Relaxed structures: Al2PAs

In Al2PAs, one Al atom in 16 (next to 4 As) was replaced by Zn, Ga or Cd. All runs used one cell of 32 atoms, in which the atoms and the lattice relaxed.

Zn substituting for Al (next to 4 As) in Al2PAs (R3m), 1 in 16, spin-polarized, relaxed in PBE (Quantum ESPRESSO):
{"group": "R3m", "cell": {"a": 7.915, "c": 39.14}, "sites": [["Al", "3a", 0, 0, 0.2474], ["Al", "3a", 0, 0, 0.4999], ["Al", "3a", 0, 0, 0.7527], ["Al", "9b", 0.0001, 0.5, 0.4999], ["Al", "9b", 0.0011, 0.5006, 0.9998], ["Al", "9b", 0.1673, 0.3345, 0.0859], ["Al", "9b", 0.1678, 0.3355, 0.5803], ["As", "3a", 0, 0, 0.6891], ["As", "3a", 0, 0, 0.9364], ["As", "9b", 0.0009, 0.5005, 0.6895], ["As", "9b", 0.167, 0.334, 0.2699], ["P", "3a", 0, 0, 0.1863], ["P", "3a", 0, 0, 0.4392], ["P", "9b", 0.0005, 0.5003, 0.1861], ["P", "9b", 0.1668, 0.3336, 0.7721], ["Zn", "3a", 0, 0, 0.9985]]}

Ga substituting for Al (next to 4 As) in Al2PAs (R3m), 1 in 16, relaxed in PBE (Quantum ESPRESSO):
{"group": "R3m", "cell": {"a": 7.946, "c": 38.906}, "sites": [["Al", "3a", 0, 0, 0], ["Al", "3a", 0, 0, 0.2525], ["Al", "3a", 0, 0, 0.7475], ["Al", "9b", 0, 0.5, 0], ["Al", "9b", 0.0004, 0.5002, 0.5001], ["Al", "9b", 0.1667, 0.3334, 0.0808], ["Al", "9b", 0.1668, 0.3335, 0.5858], ["As", "3a", 0, 0, 0.5638], ["As", "3a", 0, 0, 0.8112], ["As", "9b", 0, 0.5, 0.5636], ["As", "9b", 0.0014, 0.5007, 0.8111], ["Ga", "3a", 0, 0, 0.4999], ["P", "3a", 0, 0, 0.0614], ["P", "3a", 0, 0, 0.3138], ["P", "9b", 0, 0.5, 0.0614], ["P", "9b", 0, 0.5, 0.3138]]}

Cd substituting for Al (next to 4 As) in Al2PAs (R3m), 1 in 16, spin-polarized, relaxed in PBE (Quantum ESPRESSO):
{"group": "R3m", "cell": {"a": 7.944, "c": 39.361}, "sites": [["Al", "3a", 0, 0, 0.2528], ["Al", "3a", 0, 0, 0.7475], ["Al", "3a", 0, 0, 0], ["Al", "9b", 0.0001, 0.5, 0], ["Al", "9b", 0.001, 0.5005, 0.7463], ["Al", "9b", 0.1673, 0.3346, 0.8328], ["Al", "9b", 0.168, 0.336, 0.5869], ["As", "3a", 0, 0, 0.1893], ["As", "3a", 0, 0, 0.4323], ["As", "9b", 0.167, 0.3341, 0.7697], ["As", "9b", 0.1743, 0.3487, 0.5242], ["Cd", "3a", 0, 0, 0.4976], ["P", "3a", 0, 0, 0.6865], ["P", "3a", 0, 0, 0.94], ["P", "9b", 0.0017, 0.5009, 0.6858], ["P", "9b", 0.1667, 0.3334, 0.2723]]}
